Relaxed structures: Ge13Si3

One point defect at a time was put into Ge13Si3: Si vacancy (site 1 of 2); Ge vacancy (site 1 of 10); H interstitial. The perfect cell has 32 atoms. Its lattice was held, and the atoms relaxed.

Ge13Si3 (Cm), relaxed in PBEsol (GPAW):
{"group": "Cm", "cell": {"a": 13.092, "b": 7.937, "c": 9.495, "beta": 133.58}, "sites": [["Ge", "2a", 0.0528, 0.5, 0.6719], ["Ge", "2a", 0.0555, 0, 0.6712], ["Ge", "2a", 0.1361, 0.5, 0.3345], ["Ge", "2a", 0.1397, 0, 0.3376], ["Ge", "2a", 0.3655, 0.5, 0.6679], ["Ge", "2a", 0.448, 0, 0.3348], ["Ge", "2a", 0.4498, 0.5, 0.3344], ["Ge", "4b", 0.114, 0.2507, 0.1647], ["Ge", "4b", 0.3009, 0.2504, 0.1619], ["Ge", "4b", 0.3815, 0.247, 0.8306], ["Si", "2a", 0.365, 0, 0.668], ["Si", "4b", 0.1975, 0.2501, 0.8327]]}

A neutral Si vacancy (site 1 of 2) in Ge13Si3 (Cm), 32-atom cell, relaxed in PBEsol (GPAW):
31
Lattice="0 -7.9366 0 -0.0001 3.9683 -6.8784 13.0917 0 0.0001" pbc="T T T"
Ge 3.034 -1.943 -6.072
Ge 0.531 -1.967 -5.764
Ge 6.87 -2.024 -5.823
Ge 9.377 -1.987 -5.786
Ge 9.431 1.988 -5.753
Ge 0.428 1.996 -5.739
Ge 2.911 2.019 -5.713
Ge 6.962 1.966 -5.738
Ge 6.097 -3.989 -4.581
Ge 10.242 -3.953 -4.569
Ge 12.735 -3.933 -4.555
Ge 3.665 -0.027 -4.571
Ge 6.14 -0.032 -4.574
Ge 10.24 -0.011 -4.572
Ge 12.736 -0.005 -4.565
Ge 3.625 -3.878 -4.544
Ge 6.858 -4.07 -2.257
Si 0.473 -3.94 -2.278
Si 6.894 -0.022 -2.281
Ge 9.353 0 -2.254
Ge 0.527 0.052 -2.258
Ge 9.371 -3.986 -2.247
Ge 2.929 -4.072 -2.13
Ge 3.057 0.143 -2.15
Ge 5.757 -6.068 -1.202
Si 10.23 -5.961 -1.159
Ge 12.655 -5.894 -1.16
Ge 6.092 -2.006 -1.16
Si 10.225 -1.984 -1.151
Ge 12.677 -1.974 -1.174
Si 3.665 -1.979 -1.119

A neutral Ge vacancy (site 1 of 10) in Ge13Si3 (Cm), 32-atom cell, relaxed in PBEsol (GPAW):
31
Lattice="0 -7.9366 0 -0.0001 3.9683 -6.8784 13.0917 0 0.0001" pbc="T T T"
Ge 6.913 -2.055 -5.764
Ge 0.425 -1.995 -5.754
Ge 2.922 -2.004 -5.769
Ge 9.389 -1.992 -5.755
Ge 0.425 1.995 -5.754
Ge 2.922 2.004 -5.769
Ge 9.389 1.992 -5.755
Ge 6.913 2.055 -5.764
Ge 3.799 -3.968 -4.552
Ge 3.713 0 -4.585
Ge 6.196 0 -4.62
Ge 10.223 0 -4.584
Ge 12.69 0 -4.592
Ge 10.152 -3.968 -4.508
Ge 12.659 -3.968 -4.534
Ge 6.302 -3.968 -4.224
Si 0.408 -3.968 -2.275
Ge 2.843 -3.968 -2.262
Ge 0.418 0 -2.283
Ge 2.916 0 -2.251
Si 6.937 0 -2.33
Ge 9.372 0 -2.266
Ge 9.102 -3.968 -2.226
Ge 6.232 -5.848 -1.295
Ge 6.232 -2.089 -1.295
Si 3.765 -5.936 -1.164
Si 10.143 -5.921 -1.162
Ge 12.601 -5.92 -1.176
Si 3.765 -2.001 -1.164
Si 10.143 -2.016 -1.162
Ge 12.601 -2.016 -1.176

A neutral H interstitial in Ge13Si3 (Cm), 32-atom cell, relaxed in PBEsol (GPAW):
33
Lattice="0 -7.9366 0 -0.0001 3.9683 -6.8784 13.0917 0 0.0001" pbc="T T T"
Ge 6.913 2 -5.897
Ge 2.872 -2.011 -5.751
Ge 2.898 1.971 -5.776
Ge 0.416 -2.007 -5.731
Ge 6.956 -2.028 -5.733
Ge 9.422 -2.016 -5.747
Ge 9.373 1.935 -5.709
Ge 0.438 1.975 -5.743
Ge 6.133 0.003 -4.662
Ge 3.707 -3.993 -4.563
Ge 10.216 -4.009 -4.55
Ge 3.683 -0.022 -4.57
Ge 12.685 -0.011 -4.583
Ge 6.17 -4.029 -4.546
Ge 12.683 -3.992 -4.541
Ge 10.229 -0.044 -4.527
H 7.936 1.765 -3.299
Si 7.214 0.542 -2.597
Si 0.425 -3.977 -2.28
Ge 0.402 -0.008 -2.279
Ge 2.853 -3.968 -2.25
Ge 9.371 -4.038 -2.241
Ge 6.911 -3.829 -2.219
Ge 9.472 -0.114 -2.183
Ge 2.863 -0.031 -2.244
Ge 6.161 -1.647 -1.348
Si 3.754 -1.997 -1.152
Ge 12.65 -2.03 -1.151
Si 3.663 -5.967 -1.14
Si 10.235 -6.008 -1.133
Ge 6.071 -5.885 -1.13
Ge 12.651 -5.931 -1.148
Si 10.24 -2.102 -1.079
